Relaxed structures: Fe2GaAl

One point defect at a time was put into Fe2GaAl: Al vacancy; Fe vacancy; Ga vacancy. The perfect cell has 32 atoms. Its lattice was held, and the atoms relaxed.

A neutral Al vacancy in Fe2GaAl (Fm-3m), 32-atom cell, spin-polarized, relaxed in PBEsol:
{"group": "Fm-3m", "cell": {"a": 11.392}, "sites": [["Al", "4a", 0, 0, 0], ["Al", "24d", 0, 0.25, 0.25], ["Fe", "32f", 0.1153, 0.1153, 0.3847], ["Fe", "32f", 0.1269, 0.1269, 0.1269], ["Ga", "8c", 0.25, 0.25, 0.25], ["Ga", "24e", 0, 0, 0.2419]]}

A neutral Al vacancy in Fe2GaAl (Fm-3m), 32-atom cell, spin-polarized, relaxed in r2SCAN (doubtful):
{"group": "Fm-3m", "cell": {"a": 11.731}, "sites": [["Al", "4a", 0, 0, 0], ["Al", "24d", 0, 0.25, 0.25], ["Fe", "32f", 0.1118, 0.1118, 0.3882], ["Fe", "32f", 0.1278, 0.1278, 0.1278], ["Ga", "8c", 0.25, 0.25, 0.25], ["Ga", "24e", 0, 0, 0.2361]]}

A neutral Fe vacancy in Fe2GaAl (Fm-3m), 32-atom cell, spin-polarized, relaxed in PBEsol:
{"group": "F-43m", "cell": {"a": 11.392}, "sites": [["Al", "16e", 0.1224, 0.1224, 0.8776], ["Al", "16e", 0.1275, 0.1275, 0.3725], ["Fe", "4b", 0, 0, 0.5], ["Fe", "4c", 0.25, 0.25, 0.25], ["Fe", "4d", 0.25, 0.25, 0.75], ["Fe", "24f", 0, 0, 0.2569], ["Fe", "24g", 0.0005, 0.25, 0.25], ["Ga", "16e", 0.1222, 0.1222, 0.1222], ["Ga", "16e", 0.1273, 0.1273, 0.6273]]}

A neutral Fe vacancy in Fe2GaAl (Fm-3m), 32-atom cell, spin-polarized, relaxed in r2SCAN (doubtful):
{"group": "F-43m", "cell": {"a": 11.731}, "sites": [["Al", "16e", 0.1219, 0.1219, 0.8781], ["Al", "16e", 0.1324, 0.1324, 0.3676], ["Fe", "4b", 0, 0, 0.5], ["Fe", "4c", 0.25, 0.25, 0.25], ["Fe", "4d", 0.25, 0.25, 0.75], ["Fe", "24f", 0, 0, 0.2641], ["Fe", "24g", 0.0012, 0.25, 0.75], ["Ga", "16e", 0.1233, 0.1233, 0.1233], ["Ga", "16e", 0.1302, 0.1302, 0.6302]]}

A neutral Ga vacancy in Fe2GaAl (Fm-3m), 32-atom cell, spin-polarized, relaxed in PBEsol:
{"group": "Fm-3m", "cell": {"a": 11.392}, "sites": [["Al", "8c", 0.25, 0.25, 0.25], ["Al", "24e", 0, 0, 0.2598], ["Fe", "32f", 0.1138, 0.1138, 0.1138], ["Fe", "32f", 0.1273, 0.1273, 0.3727], ["Ga", "4b", 0, 0, 0.5], ["Ga", "24d", 0, 0.25, 0.25]]}

A neutral Ga vacancy in Fe2GaAl (Fm-3m), 32-atom cell, spin-polarized, relaxed in r2SCAN (doubtful):
{"group": "Fm-3m", "cell": {"a": 11.731}, "sites": [["Al", "8c", 0.25, 0.25, 0.25], ["Al", "24e", 0, 0, 0.266], ["Fe", "32f", 0.1104, 0.1104, 0.1104], ["Fe", "32f", 0.1281, 0.1281, 0.3719], ["Ga", "4b", 0, 0, 0.5], ["Ga", "24d", 0, 0.25, 0.25]]}
